Relaxed structures: W2AuPd3

A uniaxial stress strained W2AuPd3 along [001]. Positive strain is tensile. Indices refer to the conventional cell of the ordered crystal (Pmm2). The atoms and the rest of the lattice relaxed, so that the only stress is the imposed one.

W2AuPd3 (Pmm2), relaxed in MS-PBEl (VASP):
{"group": "Pmm2", "cell": {"a": 2.764, "b": 3.979, "c": 8.208}, "sites": [["Au", "1d", 0.5, 0.5, 0.1638], ["Pd", "1a", 0, 0, 0.3359], ["Pd", "1a", 0, 0, 0.6638], ["Pd", "1d", 0.5, 0.5, 0.832], ["W", "1a", 0, 0, 0.9911], ["W", "1d", 0.5, 0.5, 0.5034]]}

W2AuPd3 (Pmm2), relaxed in r2SCAN+D3(BJ)+SOC (our DFT code):
{"group": "Pmm2", "cell": {"a": 2.759, "b": 3.977, "c": 8.201}, "sites": [["Au", "1d", 0.5, 0.5, 0.164], ["Pd", "1a", 0, 0, 0.3359], ["Pd", "1a", 0, 0, 0.6644], ["Pd", "1d", 0.5, 0.5, 0.8313], ["W", "1a", 0, 0, 0.9912], ["W", "1d", 0.5, 0.5, 0.5034]]}

W2AuPd3 (Pmm2), relaxed in HSE03 (our DFT code):
{"group": "Pmm2", "cell": {"a": 2.768, "b": 3.991, "c": 8.219}, "sites": [["Au", "1d", 0.5, 0.5, 0.164], ["Pd", "1a", 0, 0, 0.336], ["Pd", "1a", 0, 0, 0.6644], ["Pd", "1d", 0.5, 0.5, 0.8313], ["W", "1a", 0, 0, 0.9902], ["W", "1d", 0.5, 0.5, 0.5041]]}

W2AuPd3 (Pmm2), +0.8% uniaxial strain along [001], relaxed in r2SCAN (our DFT code):
{"group": "Pmm2", "cell": {"a": 2.769, "b": 3.981, "c": 8.311}, "sites": [["Au", "1d", 0.5, 0.5, 0.1638], ["Pd", "1a", 0, 0, 0.3372], ["Pd", "1a", 0, 0, 0.6641], ["Pd", "1d", 0.5, 0.5, 0.8316], ["W", "1a", 0, 0, 0.9897], ["W", "1d", 0.5, 0.5, 0.5036]]}

W2AuPd3 (Pmm2), +0.8% uniaxial strain along [001], relaxed in PBEsol (our DFT code):
{"group": "Pmm2", "cell": {"a": 2.758, "b": 3.955, "c": 8.266}, "sites": [["Au", "1d", 0.5, 0.5, 0.1639], ["Pd", "1a", 0, 0, 0.3369], ["Pd", "1a", 0, 0, 0.6638], ["Pd", "1d", 0.5, 0.5, 0.8318], ["W", "1a", 0, 0, 0.9901], ["W", "1d", 0.5, 0.5, 0.5035]]}

W2AuPd3 (Pmm2), +0.8% uniaxial strain along [001], relaxed in MS-PBEl (VASP):
{"group": "Pmm2", "cell": {"a": 2.763, "b": 3.963, "c": 8.273}, "sites": [["Au", "1d", 0.5, 0.5, 0.1637], ["Pd", "1a", 0, 0, 0.3366], ["Pd", "1a", 0, 0, 0.6637], ["Pd", "1d", 0.5, 0.5, 0.8322], ["W", "1a", 0, 0, 0.9906], ["W", "1d", 0.5, 0.5, 0.5034]]}

W2AuPd3 (Pmm2), +0.8% uniaxial strain along [001], relaxed in r2SCAN+D3(BJ)+SOC (our DFT code):
{"group": "Pmm2", "cell": {"a": 2.759, "b": 3.958, "c": 8.267}, "sites": [["Au", "1d", 0.5, 0.5, 0.1638], ["Pd", "1a", 0, 0, 0.3366], ["Pd", "1a", 0, 0, 0.6642], ["Pd", "1d", 0.5, 0.5, 0.8314], ["W", "1a", 0, 0, 0.9906], ["W", "1d", 0.5, 0.5, 0.5034]]}

W2AuPd3 (Pmm2), +1.6% uniaxial strain along [001], relaxed in r2SCAN (our DFT code):
{"group": "Pmm2", "cell": {"a": 2.77, "b": 3.963, "c": 8.377}, "sites": [["Au", "1d", 0.5, 0.5, 0.1636], ["Pd", "1a", 0, 0, 0.3381], ["Pd", "1a", 0, 0, 0.6639], ["Pd", "1d", 0.5, 0.5, 0.8317], ["W", "1a", 0, 0, 0.9891], ["W", "1d", 0.5, 0.5, 0.5036]]}

W2AuPd3 (Pmm2), +1.6% uniaxial strain along [001], relaxed in PBEsol (our DFT code):
{"group": "Pmm2", "cell": {"a": 2.758, "b": 3.938, "c": 8.331}, "sites": [["Au", "1d", 0.5, 0.5, 0.1638], ["Pd", "1a", 0, 0, 0.3377], ["Pd", "1a", 0, 0, 0.6637], ["Pd", "1d", 0.5, 0.5, 0.8319], ["W", "1a", 0, 0, 0.9895], ["W", "1d", 0.5, 0.5, 0.5035]]}

W2AuPd3 (Pmm2), +1.6% uniaxial strain along [001], relaxed in MS-PBEl (VASP):
{"group": "Pmm2", "cell": {"a": 2.763, "b": 3.946, "c": 8.339}, "sites": [["Au", "1d", 0.5, 0.5, 0.1635], ["Pd", "1a", 0, 0, 0.3373], ["Pd", "1a", 0, 0, 0.6635], ["Pd", "1d", 0.5, 0.5, 0.8323], ["W", "1a", 0, 0, 0.99], ["W", "1d", 0.5, 0.5, 0.5033]]}

W2AuPd3 (Pmm2), +1.6% uniaxial strain along [001], relaxed in r2SCAN+D3(BJ)+SOC (our DFT code):
{"group": "Pmm2", "cell": {"a": 2.76, "b": 3.94, "c": 8.332}, "sites": [["Au", "1d", 0.5, 0.5, 0.1637], ["Pd", "1a", 0, 0, 0.3374], ["Pd", "1a", 0, 0, 0.664], ["Pd", "1d", 0.5, 0.5, 0.8315], ["W", "1a", 0, 0, 0.9901], ["W", "1d", 0.5, 0.5, 0.5033]]}

W2AuPd3 (Pmm2), +2.4% uniaxial strain along [001], relaxed in r2SCAN (our DFT code):
{"group": "Pmm2", "cell": {"a": 2.77, "b": 3.945, "c": 8.442}, "sites": [["Au", "1d", 0.5, 0.5, 0.1635], ["Pd", "1a", 0, 0, 0.339], ["Pd", "1a", 0, 0, 0.6638], ["Pd", "1d", 0.5, 0.5, 0.8318], ["W", "1a", 0, 0, 0.9884], ["W", "1d", 0.5, 0.5, 0.5036]]}

W2AuPd3 (Pmm2), +2.4% uniaxial strain along [001], relaxed in PBEsol (our DFT code):
{"group": "Pmm2", "cell": {"a": 2.758, "b": 3.921, "c": 8.397}, "sites": [["Au", "1d", 0.5, 0.5, 0.1637], ["Pd", "1a", 0, 0, 0.3386], ["Pd", "1a", 0, 0, 0.6635], ["Pd", "1d", 0.5, 0.5, 0.832], ["W", "1a", 0, 0, 0.9888], ["W", "1d", 0.5, 0.5, 0.5035]]}

W2AuPd3 (Pmm2), +2.4% uniaxial strain along [001], relaxed in MS-PBEl (VASP):
{"group": "Pmm2", "cell": {"a": 2.763, "b": 3.929, "c": 8.405}, "sites": [["Au", "1d", 0.5, 0.5, 0.1634], ["Pd", "1a", 0, 0, 0.3382], ["Pd", "1a", 0, 0, 0.6634], ["Pd", "1d", 0.5, 0.5, 0.8324], ["W", "1a", 0, 0, 0.9893], ["W", "1d", 0.5, 0.5, 0.5033]]}

W2AuPd3 (Pmm2), +2.4% uniaxial strain along [001], relaxed in r2SCAN+D3(BJ)+SOC (our DFT code):
{"group": "Pmm2", "cell": {"a": 2.76, "b": 3.921, "c": 8.398}, "sites": [["Au", "1d", 0.5, 0.5, 0.1635], ["Pd", "1a", 0, 0, 0.3382], ["Pd", "1a", 0, 0, 0.6638], ["Pd", "1d", 0.5, 0.5, 0.8316], ["W", "1a", 0, 0, 0.9895], ["W", "1d", 0.5, 0.5, 0.5033]]}

W2AuPd3 (Pmm2), +2.4% uniaxial strain along [001], relaxed in HSE06 (our DFT code):
{"group": "Pmm2", "cell": {"a": 2.768, "b": 3.933, "c": 8.407}, "sites": [["Au", "1d", 0.5, 0.5, 0.1635], ["Pd", "1a", 0, 0, 0.3387], ["Pd", "1a", 0, 0, 0.6639], ["Pd", "1d", 0.5, 0.5, 0.8318], ["W", "1a", 0, 0, 0.9882], ["W", "1d", 0.5, 0.5, 0.5039]]}

W2AuPd3 (Pmm2), +2.4% uniaxial strain along [001], relaxed in HSE03 (our DFT code):
{"group": "Pmm2", "cell": {"a": 2.768, "b": 3.937, "c": 8.416}, "sites": [["Au", "1d", 0.5, 0.5, 0.1635], ["Pd", "1a", 0, 0, 0.3388], ["Pd", "1a", 0, 0, 0.6639], ["Pd", "1d", 0.5, 0.5, 0.8318], ["W", "1a", 0, 0, 0.9881], ["W", "1d", 0.5, 0.5, 0.504]]}

W2AuPd3 (Pmm2), +2.4% uniaxial strain along [001], other dimensions held, relaxed in r2SCAN (our DFT code):
{"group": "Pmm2", "cell": {"a": 2.769, "b": 3.999, "c": 8.442}, "sites": [["Au", "1d", 0.5, 0.5, 0.1633], ["Pd", "1a", 0, 0, 0.3389], ["Pd", "1a", 0, 0, 0.6639], ["Pd", "1d", 0.5, 0.5, 0.8318], ["W", "1a", 0, 0, 0.9883], ["W", "1d", 0.5, 0.5, 0.5038]]}

W2AuPd3 (Pmm2), +2.4% uniaxial strain along [001], other dimensions held, relaxed in PBEsol (our DFT code):
{"group": "Pmm2", "cell": {"a": 2.757, "b": 3.973, "c": 8.397}, "sites": [["Au", "1d", 0.5, 0.5, 0.1635], ["Pd", "1a", 0, 0, 0.3385], ["Pd", "1a", 0, 0, 0.6636], ["Pd", "1d", 0.5, 0.5, 0.832], ["W", "1a", 0, 0, 0.9888], ["W", "1d", 0.5, 0.5, 0.5036]]}

W2AuPd3 (Pmm2), +2.4% uniaxial strain along [001], other dimensions held, relaxed in MS-PBEl (VASP):
{"group": "Pmm2", "cell": {"a": 2.764, "b": 3.979, "c": 8.405}, "sites": [["Au", "1d", 0.5, 0.5, 0.1632], ["Pd", "1a", 0, 0, 0.3381], ["Pd", "1a", 0, 0, 0.6634], ["Pd", "1d", 0.5, 0.5, 0.8325], ["W", "1a", 0, 0, 0.9893], ["W", "1d", 0.5, 0.5, 0.5034]]}

W2AuPd3 (Pmm2), +2.4% uniaxial strain along [001], other dimensions held, relaxed in r2SCAN+D3(BJ)+SOC (our DFT code):
{"group": "Pmm2", "cell": {"a": 2.759, "b": 3.977, "c": 8.398}, "sites": [["Au", "1d", 0.5, 0.5, 0.1634], ["Pd", "1a", 0, 0, 0.3381], ["Pd", "1a", 0, 0, 0.6639], ["Pd", "1d", 0.5, 0.5, 0.8317], ["W", "1a", 0, 0, 0.9895], ["W", "1d", 0.5, 0.5, 0.5035]]}
